Relaxed structures: WMoS2Te2

In WMoS2Te2, one W atom in 4 was replaced by V or In. All runs used one cell of 24 atoms, in which the atoms and the lattice relaxed.

V substituting for W in WMoS2Te2 (P3m1), 1 in 4, relaxed in rVV10:
{"group": "P3m1", "cell": {"a": 6.832, "c": 13.071}, "sites": [["Mo", "1b", "1/3", "2/3", 0.2398], ["Mo", "3d", 0.3334, 0.1667, 0.2396], ["S", "1a", 0, 0, 0.1272], ["S", "1b", "1/3", "2/3", 0.6245], ["S", "3d", 0.0002, 0.5001, 0.1271], ["S", "3d", 0.3269, 0.1635, 0.6283], ["Te", "1a", 0, 0, 0.387], ["Te", "1b", "1/3", "2/3", 0.8831], ["Te", "3d", 0.3301, 0.1651, 0.8828], ["Te", "3d", 0.5002, 0.0004, 0.3871], ["V", "1a", 0, 0, 0.7367], ["W", "3d", 0.5003, 0.0006, 0.7355]]}

In substituting for W in WMoS2Te2 (P3m1), 1 in 4, relaxed in rVV10:
{"group": "P3m1", "cell": {"a": 6.914, "c": 13.198}, "sites": [["In", "1a", 0, 0, 0.7177], ["Mo", "1b", "1/3", "2/3", 0.2394], ["Mo", "3d", 0.3335, 0.1668, 0.2401], ["S", "1a", 0, 0, 0.1296], ["S", "1b", "1/3", "2/3", 0.6336], ["S", "3d", 0.3616, 0.1808, 0.6201], ["S", "3d", 0.5001, 0.0001, 0.129], ["Te", "1a", 0, 0, 0.3848], ["Te", "1b", "1/3", "2/3", 0.8834], ["Te", "3d", 0.0008, 0.5004, 0.3846], ["Te", "3d", 0.344, 0.172, 0.8908], ["W", "3d", 0.5019, 0.0038, 0.7392]]}
